OsBiSb (Pmn21)

OsBiSb was built from OsAsSb (Pmn21) by replacing As by Bi.

The geometry is from r2SCAN (VASP, 450 eV cutoff) under symmetry constraints. Single-point runs followed with the hybrid HSE06 (VASP).

Computing times, on virtual CPUs of a shared Intel Xeon server
Method | k-points | One run
r2SCAN (VASP) | 8×4×4 | not given
TASK (GPAW) | 8×4×4 | 3.4 min on 2 CPUs
TASK (GPAW, second run) | 8×4×4 | 2.6 min on 2 CPUs
B1WC (VASP) | 4×3×2 | not given
HSE06 (VASP) | 4×3×2 | not given
One run is the wall time to compute the 6-atom cell from scratch, at fixed geometry with those k-points, plus any analysis of its bands, orbitals and charges, which differs between methods.

Spin-orbit coupling is left out of the properties listed below, though the crystal holds Bi, Os and Sb. For the thermal conductivity, force constants were fitted to randomly displaced supercells, with k-meshes of their own, for the phonons' Boltzmann equation with three-phonon, four-phonon and isotope scattering. The crystal is perfect, ordered and at its 0 K volume, and conduction and scattering by electrons are left out. With r2SCAN or PBEsol, half of about 90 measured crystals came within a fifth and nine in ten within a factor of 2, not counting the softest and most anharmonic, for which no value is given. Where no program gave Born charges under r2SCAN, PBEsol's were used, which in eleven tests changed a value by up to 4%. A random alloy can conduct several times less than an ordered one, and tens of times less if its masses differ widely. A learned potential lacks long-range dipole forces, and is typically 10 to 25% from DFT.

data_OsBiSb
_symmetry_space_group_name_H-M 'Pmn21'
_symmetry_Int_Tables_number 31
_cell_length_a 3.3
_cell_length_b 6.094
_cell_length_c 6.853
_cell_angle_alpha 90
_cell_angle_beta 90
_cell_angle_gamma 90
loop_
_atom_site_label
_atom_site_fract_x
_atom_site_fract_y
_atom_site_fract_z
Bi1 0 0.0689 0.646
Sb1 0 0.4372 0.3599
Os1 0 0.2656 0.0082

Property | Method and value
Band gap (eV) | r2SCAN gives 0.38, HSE06 gives 0.64
Formation energy (eV/atom) | r2SCAN gives 0.143
Volume per atom (Å³) | r2SCAN gives 22.97
Mean lattice thermal conductivity at 300 K (W/(m K)) | r2SCAN gives 15.6

In r2SCAN the gap is indirect; the valence edge is mainly Bi p, Sb p and Os d; the conduction edge is mainly Os d. Local-orbital vdW-DF-C09 in the program SIESTA disagrees on the formation energy, giving 0.296 eV/atom.

At 0 K, r2SCAN finds no imaginary vibration at the zone centre. In r2SCAN it is unstable against its elements.